Orthorhombic RhAlCu2 from first principles

RhAlCu2 was derived from CoAgCu2 (Pmm2; itself made from Ag by substitution) by replacing Co by Rh, then replacing Ag by Al.

How was it computed?
r2SCAN: meta-GGA DFT (our DFT code), gave the structure
PBEsol: plane-wave DFT (our DFT code), relaxed for itself
PET-OMAD-S: machine-learned potential, relaxed for itself

Computing times, on virtual CPUs of a shared AMD EPYC server
Method | k-points | One run
r2SCAN (our DFT code) | 14×4×8 | 2.3 min on 1 CPU
PBEsol (our DFT code) | 14×4×8 | 91 s on 1 CPU
MS-B86bl (VASP) | 14×4×8 | not given
r2SCAN+SOC (our DFT code) | 14×4×8 | 1.9 min on 2 CPUs
PET-OMAD-S | n/a | under 1 s on 1 CPU
PBEsol+DMFT (w2dynamics) | 12×8×4 | not given
One run is the wall time to compute the 8-atom cell from scratch, at fixed geometry with those k-points, plus any analysis of its bands, orbitals and charges, which differs between methods. DMFT's k-points and times are for primitive cells, which can have fewer atoms, and one run covers its bands and all the iterations of its loop.

The density of states is a broadened average over interpolated bands, and can be 20% or more from the value at the Fermi level itself.

Where are the atoms?
data_RhAlCu2
_symmetry_space_group_name_H-M 'Pmm2'
_symmetry_Int_Tables_number 25
_cell_length_a 2.729
_cell_length_b 8.215
_cell_length_c 4.58
_cell_angle_alpha 90
_cell_angle_beta 90
_cell_angle_gamma 90
loop_
_atom_site_label
_atom_site_fract_x
_atom_site_fract_y
_atom_site_fract_z
Rh1 0 0 0.6484
Rh2 0.5 0 0.1663
Cu1 0.5 0.5 0.8508
Cu2 0.5 0.2621 0.5008
Cu3 0 0.5 0.3426
Al1 0 0.2427 0.9951

What does the calculation predict?
Property | r2SCAN | PBEsol | PET-OMAD-S
Formation energy (eV/atom) | −0.276 | −0.262 | −0.269
Volume per atom (Å³) | 12.84 | 12.71 | 12.70
Bulk modulus (GPa) | 170 | 174 | 159
Density of states at E_F (states/eV per atom) | 0.39 | 0.41 | n/a
Shear modulus (GPa) | 73 | 75 | 65
Debye temperature from elasticity (K) | 422 | 426 | 398
Highest phonon at Γ (cm⁻¹) | n/a | 339 | 329

It has no band gap in r2SCAN. Dynamical mean-field theory (PBEsol+DMFT in w2dynamics; U = 4.5 eV and J = 0.67 eV on Rh d) describes the paramagnet at 600 K. Such results depend on U and J. The paramagnet is a Fermi liquid. It has a mass enhancement of 1.1 and no large unscreened d moment.

What is known of its stability?
At 0 K, PBEsol finds no imaginary vibration at the zone centre.